Relaxed structures: Al2TaNbO8

One point defect at a time was put into Al2TaNbO8: O vacancy (site 2 of 4); Al vacancy (site 2 of 2). The perfect cell has 48 atoms. Its lattice was held, and the atoms relaxed.

Al2TaNbO8 (Pnc2), relaxed in PBE:
{"group": "Pnc2", "cell": {"a": 4.803, "b": 4.51, "c": 11.391}, "sites": [["Al", "2a", 0, 0, 0.4335], ["Al", "2b", 0.5, 0, 0.5651], ["Nb", "2a", 0, 0, 0.1673], ["O", "4c", 0.17, 0.2266, 0.313], ["O", "4c", 0.1719, 0.2333, 0.5582], ["O", "4c", 0.3275, 0.7333, 0.9426], ["O", "4c", 0.3303, 0.7257, 0.1875], ["Ta", "2b", 0.5, 0, 0.8314]]}

A neutral Al vacancy (site 2 of 2) in Al2TaNbO8 (Pnc2), 48-atom cell, spin-polarized, relaxed in r2SCAN:
47
Lattice="-4.7594 4.4758 0 4.7594 4.4758 0 0 4.4758 -11.292" pbc="T T T"
O -1.575 7.771 -10.663
O 3.214 7.769 -10.66
O 1.541 10.152 -10.664
O 1.552 5.727 -10.603
Al -0.047 6.703 -10.574
Al -0.003 11.208 -10.56
Ta 2.447 9.024 -9.411
O 0.856 7.636 -9.251
O -0.79 5.655 -9.221
O -3.955 7.71 -9.19
Ta -2.377 8.815 -9.192
O -0.811 10.171 -9.224
O -1.398 7.843 -7.925
O 1.526 5.495 -7.841
O 3.146 7.928 -7.767
O 1.547 9.904 -7.818
Nb -0.165 11.068 -7.595
Nb 0.098 6.66 -7.453
Al 2.352 8.974 -6.386
O 0.793 3.367 -6.29
O -0.839 5.477 -6.317
O 0.831 7.927 -6.264
O -0.737 10.064 -6.234
O -1.555 3.485 -4.99
Al 0.033 4.481 -4.956
O -3.225 5.551 -5.021
O 1.396 5.656 -4.872
Al -0.057 8.963 -4.912
O -1.429 7.789 -4.848
Ta 2.372 6.715 -3.765
Ta -2.467 6.789 -3.756
O 0.77 3.5 -3.543
O -0.867 5.444 -3.546
O 3.931 5.517 -3.526
O 0.837 8.033 -3.496
O -1.561 3.303 -2.097
O -3.186 5.721 -2.064
O 1.545 5.751 -2.108
O -1.576 7.718 -2.106
Nb 0.011 8.962 -1.9
Nb 0 4.476 -1.825
O -0.847 1.225 -0.671
Al -2.369 6.728 -0.711
Al 2.372 6.761 -0.73
O 0.83 3.289 -0.642
O -0.822 5.69 -0.64
O 0.818 7.793 -0.628

A neutral Al vacancy (site 2 of 2) in Al2TaNbO8 (Pnc2), 48-atom cell, spin-polarized, relaxed in PBE:
47
Lattice="-4.8028 4.5096 0 4.8028 4.5096 0 0 4.5096 -11.3908" pbc="T T T"
O -1.591 7.832 -10.758
O 1.563 5.754 -10.728
Al -0.027 6.774 -10.67
O 3.235 7.826 -10.749
O 1.554 10.228 -10.74
Al -0.006 11.283 -10.618
Ta 2.455 9.066 -9.478
O -0.816 5.724 -9.314
O 0.837 7.747 -9.318
O -3.969 7.78 -9.28
Ta -2.36 8.975 -9.294
O -0.836 10.265 -9.293
O 1.497 5.575 -7.969
O -1.44 7.915 -7.996
O 3.182 8.008 -7.855
O 1.58 10.003 -7.871
Nb 0.051 6.726 -7.531
Nb -0.026 11.275 -7.545
O -0.857 5.543 -6.362
Al 2.389 9.017 -6.439
O 0.729 3.419 -6.341
O 0.841 7.973 -6.342
O -0.746 10.097 -6.344
O -1.572 3.476 -5.044
Al 0.05 4.493 -4.985
O -3.248 5.547 -5.048
Al -0.071 9.032 -4.987
O 1.413 5.698 -4.892
O -1.437 7.833 -4.887
Ta -2.445 6.778 -3.79
Ta 2.415 6.758 -3.789
O 0.818 3.498 -3.559
O 3.965 5.535 -3.564
O -0.865 5.455 -3.545
O 0.843 8.088 -3.538
O -1.587 3.297 -2.108
O -3.233 5.746 -2.09
O 1.558 5.791 -2.118
O -1.577 7.765 -2.121
Nb -0.019 4.527 -1.887
Nb -0.006 9.025 -1.897
O -0.857 1.221 -0.676
O 0.832 3.317 -0.675
O -0.827 5.724 -0.651
Al -2.402 6.768 -0.72
Al 2.384 6.803 -0.726
O 0.811 7.844 -0.641
